Relaxed structures: Al

Hydrostatic pressure was applied to Al. The atoms and the lattice relaxed at each pressure.

Al (Fm-3m), at 2.5 GPa, relaxed in PBEsol (Quantum ESPRESSO):
{"group": "Fm-3m", "cell": {"a": 3.976}, "sites": [["Al", "4a", 0, 0, 0]]}

Al (Fm-3m), at 2.5 GPa, relaxed in PBE (VASP):
{"group": "Fm-3m", "cell": {"a": 3.999}, "sites": [["Al", "4a", 0, 0, 0]]}

Al (Fm-3m), at 2.5 GPa, relaxed in r2SCAN (GPAW):
{"group": "Fm-3m", "cell": {"a": 3.961}, "sites": [["Al", "4a", 0, 0, 0]]}

Al (Fm-3m), at 5 GPa, relaxed in PBEsol (Quantum ESPRESSO):
{"group": "Fm-3m", "cell": {"a": 3.942}, "sites": [["Al", "4a", 0, 0, 0]]}

Al (Fm-3m), at 5 GPa, relaxed in PBE (VASP):
{"group": "Fm-3m", "cell": {"a": 3.965}, "sites": [["Al", "4a", 0, 0, 0]]}

Al (Fm-3m), at 10 GPa, relaxed in PBEsol (Quantum ESPRESSO):
{"group": "Fm-3m", "cell": {"a": 3.885}, "sites": [["Al", "4a", 0, 0, 0]]}

Al (Fm-3m), at 10 GPa, relaxed in PBE (VASP):
{"group": "Fm-3m", "cell": {"a": 3.905}, "sites": [["Al", "4a", 0, 0, 0]]}

Al (Fm-3m), at 10 GPa, relaxed in r2SCAN (GPAW):
{"group": "Fm-3m", "cell": {"a": 3.879}, "sites": [["Al", "4a", 0, 0, 0]]}
